Relaxed structures: Sc2IrPtIn4

One point defect at a time was put into Sc2IrPtIn4: Sc vacancy (next to 2 Ir); In vacancy (12-fold site). The perfect cell has 24 atoms. Its lattice was held, and the atoms relaxed.

Sc2IrPtIn4 (Amm2), relaxed in r2SCAN (VASP):
{"group": "Amm2", "cell": {"a": 8.502, "b": 3.804, "c": 10.202}, "sites": [["In", "4c", 0.2023, 0, 0.2906], ["In", "4c", 0.2942, 0, 0.5657], ["Ir", "2a", 0, 0, 0.6892], ["Pt", "2b", 0.5, 0, 0.1662], ["Sc", "2a", 0, 0, 0.0006], ["Sc", "2b", 0.5, 0, 0.8656]]}

Sc2IrPtIn4 (Amm2), relaxed in PBEsol (VASP):
{"group": "Amm2", "cell": {"a": 8.468, "b": 3.721, "c": 10.202}, "sites": [["In", "4c", 0.2031, 0, 0.2916], ["In", "4c", 0.2935, 0, 0.5648], ["Ir", "2a", 0, 0, 0.688], ["Pt", "2b", 0.5, 0, 0.1678], ["Sc", "2a", 0, 0, 0.9984], ["Sc", "2b", 0.5, 0, 0.8673]]}

A neutral Sc vacancy (next to 2 Ir) in Sc2IrPtIn4 (Amm2), 24-atom cell, relaxed in r2SCAN (VASP):
{"group": "Amm2", "cell": {"a": 8.502, "b": 11.413, "c": 10.202}, "sites": [["In", "4c", 0.1883, 0, 0.2705], ["In", "4c", 0.2939, 0, 0.5452], ["In", "8f", 0.2023, 0.1439, 0.7999], ["In", "8f", 0.2912, 0.1772, 0.0764], ["Ir", "2a", 0, 0, 0.6615], ["Ir", "4d", 0, 0.1894, 0.2141], ["Pt", "2b", 0.5, 0, 0.1645], ["Pt", "4e", 0.5, 0.1522, 0.6689], ["Sc", "2b", 0.5, 0, 0.8836], ["Sc", "4d", 0, 0.1749, 0.4899], ["Sc", "4e", 0.5, 0.1718, 0.3561]]}

A neutral Sc vacancy (next to 2 Ir) in Sc2IrPtIn4 (Amm2), 24-atom cell, relaxed in PBEsol (VASP):
{"group": "Amm2", "cell": {"a": 8.468, "b": 11.162, "c": 10.202}, "sites": [["In", "4c", 0.1846, 0, 0.265], ["In", "4c", 0.2886, 0, 0.5399], ["In", "8f", 0.2062, 0.1409, 0.8041], ["In", "8f", 0.2941, 0.1831, 0.0778], ["Ir", "2a", 0, 0, 0.6641], ["Ir", "4d", 0, 0.1972, 0.2091], ["Pt", "2b", 0.5, 0, 0.1679], ["Pt", "4e", 0.5, 0.1436, 0.6712], ["Sc", "2b", 0.5, 0, 0.8928], ["Sc", "4d", 0, 0.1742, 0.484], ["Sc", "4e", 0.5, 0.1737, 0.3567]]}

A neutral In vacancy (12-fold site) in Sc2IrPtIn4 (Amm2), 24-atom cell, relaxed in r2SCAN (VASP):
23
Lattice="0 5.7066 -5.101 0 -5.7066 -5.101 -8.5019 0 0" pbc="T T T"
Sc -4.328 0 -8.863
In -6.758 -1.846 -8.095
In -1.736 -1.811 -8.074
In -6.758 1.846 -8.095
In -1.736 1.811 -8.074
Ir -8.491 0 -6.95
Pt -4.269 -1.881 -6.778
Pt -4.269 1.881 -6.778
In -6.03 -3.956 -5.959
In -6.03 3.956 -5.959
In -2.512 -3.748 -5.773
In -2.512 3.748 -5.773
In -2.511 0 -5.698
In -6.021 0 -5.593
Sc -8.468 -1.924 -5.049
Sc -8.468 1.924 -5.049
Sc -4.288 -1.889 -3.693
Sc -4.288 1.889 -3.693
In -1.584 0 -2.914
Ir -0.023 -2.037 -1.917
Ir -0.023 2.037 -1.917
Pt -4.131 0 -1.737
Sc -0.015 0 -0.108

A neutral In vacancy (12-fold site) in Sc2IrPtIn4 (Amm2), 24-atom cell, relaxed in PBEsol (VASP):
23
Lattice="0 5.5811 -5.101 0 -5.5811 -5.101 -8.468 0 0" pbc="T T T"
Sc -4.295 0 -9.011
In -6.712 -1.719 -8.135
In -1.764 -1.689 -8.126
In -6.712 1.719 -8.135
In -1.764 1.689 -8.126
Ir -0.035 -3.475 -7.01
Ir -0.035 3.475 -7.01
Ir -8.463 0 -6.9
Pt -4.261 -1.714 -6.804
Pt -4.261 1.714 -6.804
In -6.001 -3.794 -5.995
In -6.001 3.794 -5.995
In -2.521 -3.583 -5.802
In -2.521 3.583 -5.802
In -2.458 0 -5.607
In -6.034 0 -5.477
Sc -8.441 -1.89 -4.947
Sc -8.441 1.89 -4.947
Sc -4.252 -1.891 -3.668
Sc -4.252 1.891 -3.668
In -1.549 0 -2.844
Pt -4.12 0 -1.741
Sc -8.447 0 -0.183
